Tetragonal ScCd2VO6 from first principles

The starting structure is that of SrTiO3 (Pm-3m), with Ti replaced by equal parts of Sc and V and Sr replaced by Cd in one ordered arrangement.

Method
Structure relaxed by PBEsol in the program Quantum ESPRESSO. Relaxed separately: the machine-learned potential PET-OMat-S.

Computing times, on virtual CPUs of a shared server
Method | k-points | One run
PBEsol (Quantum ESPRESSO) | 8×8×4 | 2.2 min on 4 CPUs
PET-OMat-S | n/a | under 1 s on 1 CPU
One run is the wall time to compute the 10-atom cell from scratch, at fixed geometry with those k-points, plus any analysis of its bands, orbitals and charges, which differs between methods.

A machine-learned potential finds that this structure, once disturbed, distorts and gains at least 258 meV per atom. The density of states is a broadened average over interpolated bands, and can be 20% or more from the value at the Fermi level itself. The orbitals' densities at the program's own Fermi level add up to more than the PBEsol density of states. Two such values in three are over 10% too low, and some by half.

Properties
Method | Formation energy (eV/atom) | Volume per atom (Å³) | Density of states at E_F (states/eV per atom)
PBEsol | −1.872 | 11.71 | 0.05
PET-OMat-S | n/a | 12.29 | n/a

It has no band gap in PBEsol, and the states at the Fermi level are mainly O p.

Stability
At 0 K, PET-OMat-S finds it unstable, with imaginary vibration at the zone centre (down to 433i cm⁻¹).

Structure
The crystal is tetragonal (P4/mmm). Its primitive cell in extended XYZ format, in Å:
10
Lattice="3.9094 0 0 0 3.9094 0 0 0 7.6606" pbc="T T T"
O 0 1.955 0
O 1.955 0 0
O 1.955 1.955 5.889
O 0 1.955 3.83
O 1.955 0 3.83
O 1.955 1.955 1.772
Sc 1.955 1.955 3.83
V 1.955 1.955 0
Cd 0 0 5.554
Cd 0 0 2.106